Cubic Ba2ZrMoO6 from first principles

This crystal was modelled from BaPbO3 (Pm-3m) by replacing Pb by Ta, then replacing Ta by Mo, then replacing 50% of the Mo by Zr in an ordered pattern.

How was it computed?
PBEsol: plane-wave DFT (VASP), gave the structure
MACE-MPA-0: machine-learned potential, relaxed for itself
r2SCAN: meta-GGA DFT (VASP), at the PBEsol geometry

Computing times, on virtual CPUs of a shared server
Method | k-points | One run
PBEsol (VASP) | 7×7×7 | 4 min on 1 CPU
r2SCAN (VASP) | 7×7×7 | 4.9 min on 4 CPUs
MACE-MPA-0 | n/a | under 1 s on 1 CPU
One run is the wall time to compute the 10-atom cell from scratch, at fixed geometry with those k-points, plus any analysis of its bands, orbitals and charges, which differs between methods.

The density of states is a broadened average over interpolated bands, and can be 20% or more from the value at the Fermi level itself. PBEsol often misses the gap of magnetic compounds like this one. The spins were started parallel, and another order may lie lower.

Where are the atoms?
The crystal is cubic (Fm-3m). Its primitive cell in extended XYZ format, in Å:
10
Lattice="4.1047 0 4.1047 0 4.1047 4.1047 0 -4.1047 4.1047" pbc="T T T"
O 0 -2.001 4.105
O 0 2.001 4.105
O 0 0 2.103
O 0 0 6.106
O 2.103 0 8.209
O 2.001 0 4.105
Ba 2.052 -2.052 6.157
Ba 2.052 2.052 6.157
Zr 0 0 0
Mo 0 0 4.105

What does the calculation predict?
Formation energy (eV/atom): PBEsol gives −2.927
Spin moment per atom (μB): PBEsol gives 0.06, r2SCAN gives 0.00
Volume per atom (Å³): PBEsol gives 13.83, MACE-MPA-0 gives 14.85
Bulk modulus (GPa): MACE-MPA-0 gives 153
Density of states within 0.4 eV of E_F (states/eV per atom): PBEsol gives 0.36, r2SCAN gives 0.39

It has no band gap in PBEsol, and the states at the Fermi level are mainly Mo d.

What is known of its stability?
At 0 K, PBEsol finds no imaginary vibration at the zone centre, though MACE-MPA-0 finds it unstable, with imaginary vibration in a supercell of 80 atoms (down to 98i cm⁻¹). Its PBEsol energy of mixing from BaMoO3 and BaZrO3 in the Pm-3m structure is +29 meV/atom.